Relaxed structures: AlF3

Biaxial strain was applied to AlF3 in the (111) plane. Positive strain is tensile. The atoms and the rest of the lattice relaxed, so that the only stress is the imposed one.

AlF3 (Pm-3m), relaxed in PBEsol (VASP):
{"group": "Pm-3m", "cell": {"a": 3.608}, "sites": [["Al", "1a", 0, 0, 0], ["F", "3d", 0, 0, 0.5]]}

AlF3 (Pm-3m), relaxed in PBE+D3(BJ) (Quantum ESPRESSO):
{"group": "Pm-3m", "cell": {"a": 3.618}, "sites": [["Al", "1a", 0, 0, 0], ["F", "3d", 0, 0, 0.5]]}

AlF3 (Pm-3m), -0.75% biaxial strain in the (111) plane, relaxed in PBEsol (VASP):
{"group": "R-3m", "cell": {"a": 5.064, "c": 6.293}, "sites": [["Al", "3a", 0, 0, 0], ["F", "9d", 0, 0.5, 0.5]]}

AlF3 (Pm-3m), +0.75% biaxial strain in the (111) plane, relaxed in PBEsol (VASP):
{"group": "R-3m", "cell": {"a": 5.141, "c": 6.206}, "sites": [["Al", "3a", 0, 0, 0], ["F", "9d", 0, 0.5, 0.5]]}

AlF3 (Pm-3m), +1.5% biaxial strain in the (111) plane, relaxed in PBEsol (VASP):
{"group": "R-3m", "cell": {"a": 5.179, "c": 6.162}, "sites": [["Al", "3a", 0, 0, 0], ["F", "9d", 0, 0.5, 0.5]]}

AlF3 (Pm-3m), +1.5% biaxial strain in the (111) plane, relaxed in PBE+D3(BJ) (Quantum ESPRESSO):
{"group": "R-3m", "cell": {"a": 5.194, "c": 6.184}, "sites": [["Al", "3a", 0, 0, 0], ["F", "9d", 0, 0.5, 0.5]]}

AlF3 (Pm-3m), +1.5% biaxial strain in the (111) plane, other dimensions held, relaxed in PBEsol (VASP):
{"group": "R-3m", "cell": {"a": 5.179, "c": 6.249}, "sites": [["Al", "3a", 0, 0, 0], ["F", "9d", 0, 0.5, 0.5]]}
